Computed properties of LiMnIrO6 (P-31c)

This crystal was built from LiMnIrO6 (C2) by rearranging the Mn and Ir atoms into a pattern of space group P-31c.

Method
Structure relaxed by r2SCAN in the program VASP. Relaxed separately: the machine-learned potential PET-OMat-S.

Computing times, on virtual CPUs of a shared Intel Xeon server
Method | k-points | One run
r2SCAN (VASP) | 7×7×3 | 10 min on 16 CPUs
v2-sregTM (VASP) | 7×7×3 | 20 min on 6 CPUs
HSE06 (VASP) | 4×4×2 | 27 min on 16 CPUs
PET-OMat-S | n/a | under 1 s on 1 CPU
One run is the wall time to compute the 18-atom cell from scratch, at fixed geometry with those k-points, plus any analysis of its bands, orbitals and charges, which differs between methods.

r2SCAN tends to overstate a metal's moments. r2SCAN often misses the gap of magnetic compounds like this one. Bulk LiMnIrO6 (P-31c order) was computed with parallel spins. At its relaxed geometry under PBEsol, one antiparallel start ends within 15 meV per magnetic atom, so the true order is left open. That test may not hold for r2SCAN, which finds much larger moments.

Properties
Property | Method and value
Volume per atom (Å³) | PET-OMat-S gives 11.21
Bulk modulus (GPa) | PET-OMat-S gives 57

Stability
At 0 K, PET-OMat-S finds no imaginary vibration in a supercell of 72 atoms.

Structure
The crystal is trigonal (P-31c). Its primitive cell in POSCAR format:
LiMnIrO6
1.0
2.4621 -4.3174 0.3891
2.4621 4.3174 0.3891
-1.3805 0 8.7346
Li O Mn Ir
2 12 2 2
Direct
0.1048 0.8952 0
0.1048 0.8952 0.5
0.7386 0.5344 0.3658
0.744 0.529 0.8658
0.4656 0.2614 0.1342
0.471 0.256 0.6342
0.1102 0.5344 0.1342
0.0994 0.529 0.6342
0.4656 0.8898 0.3658
0.471 0.9006 0.8658
0.7386 0.8898 0.1342
0.744 0.9006 0.6342
0.1102 0.2614 0.3658
0.0994 0.256 0.8658
0.4381 0.5619 0.25
0.7715 0.2285 0.75
0.4381 0.5619 0.75
0.7715 0.2285 0.25